Relaxed structures: BaFe2Al9

In BaFe2Al9, one Fe atom in 4 was replaced by Mn, Co or Ni. All runs used one cell of 24 atoms, in which the atoms and the lattice relaxed.

Mn substituting for Fe in BaFe2Al9 (P6/mmm), 1 in 4, spin-polarized, relaxed in PBEsol (VASP):
{"group": "P-6m2", "cell": {"a": 7.978, "c": 7.774}, "sites": [["Al", "3j", 0.0027, 0.5013, 0], ["Al", "3k", 0.0008, 0.5004, 0.5], ["Al", "6n", 0.2165, 0.433, 0.251], ["Al", "6n", 0.4295, 0.2148, 0.2505], ["Ba", "1a", 0, 0, 0], ["Ba", "1b", 0, 0, 0.5], ["Fe", "1c", "1/3", "2/3", 0], ["Fe", "1d", "1/3", "2/3", 0.5], ["Fe", "1f", "2/3", "1/3", 0.5], ["Mn", "1e", "2/3", "1/3", 0]]}

Co substituting for Fe in BaFe2Al9 (P6/mmm), 1 in 4, relaxed in r2SCAN (VASP):
{"group": "P-6m2", "cell": {"a": 7.921, "c": 7.884}, "sites": [["Al", "3j", 0.0005, 0.5002, 0], ["Al", "3k", 0.0001, 0.5, 0.5], ["Al", "6n", 0.2174, 0.4349, 0.251], ["Al", "6n", 0.4355, 0.2177, 0.2486], ["Ba", "1a", 0, 0, 0], ["Ba", "1b", 0, 0, 0.5], ["Co", "1c", "1/3", "2/3", 0], ["Fe", "1d", "1/3", "2/3", 0.5], ["Fe", "1e", "2/3", "1/3", 0], ["Fe", "1f", "2/3", "1/3", 0.5]]}

Co substituting for Fe in BaFe2Al9 (P6/mmm), 1 in 4, relaxed in PBEsol (VASP):
{"group": "P-6m2", "cell": {"a": 7.922, "c": 7.808}, "sites": [["Al", "3j", 0.5003, 0.0006, 0], ["Al", "3k", 0.5001, 0.0001, 0.5], ["Al", "6n", 0.216, 0.4321, 0.2487], ["Al", "6n", 0.4316, 0.2158, 0.2511], ["Ba", "1a", 0, 0, 0], ["Ba", "1b", 0, 0, 0.5], ["Co", "1e", "2/3", "1/3", 0], ["Fe", "1c", "1/3", "2/3", 0], ["Fe", "1d", "1/3", "2/3", 0.5], ["Fe", "1f", "2/3", "1/3", 0.5]]}

Ni substituting for Fe in BaFe2Al9 (P6/mmm), 1 in 4, relaxed in r2SCAN (VASP):
{"group": "P-6m2", "cell": {"a": 7.919, "c": 7.899}, "sites": [["Al", "3j", 0.0012, 0.5006, 0], ["Al", "3k", 0.0005, 0.5002, 0.5], ["Al", "6n", 0.218, 0.4359, 0.2478], ["Al", "6n", 0.4331, 0.2165, 0.2537], ["Ba", "1a", 0, 0, 0], ["Ba", "1b", 0, 0, 0.5], ["Fe", "1c", "1/3", "2/3", 0], ["Fe", "1d", "1/3", "2/3", 0.5], ["Fe", "1f", "2/3", "1/3", 0.5], ["Ni", "1e", "2/3", "1/3", 0]]}

Ni substituting for Fe in BaFe2Al9 (P6/mmm), 1 in 4, relaxed in PBEsol (VASP):
{"group": "P-6m2", "cell": {"a": 7.92, "c": 7.826}, "sites": [["Al", "3j", 0.0009, 0.5005, 0], ["Al", "3k", 0.0004, 0.5002, 0.5], ["Al", "6n", 0.2163, 0.4327, 0.248], ["Al", "6n", 0.4298, 0.2149, 0.2539], ["Ba", "1a", 0, 0, 0], ["Ba", "1b", 0, 0, 0.5], ["Fe", "1c", "1/3", "2/3", 0], ["Fe", "1d", "1/3", "2/3", 0.5], ["Fe", "1f", "2/3", "1/3", 0.5], ["Ni", "1e", "2/3", "1/3", 0]]}
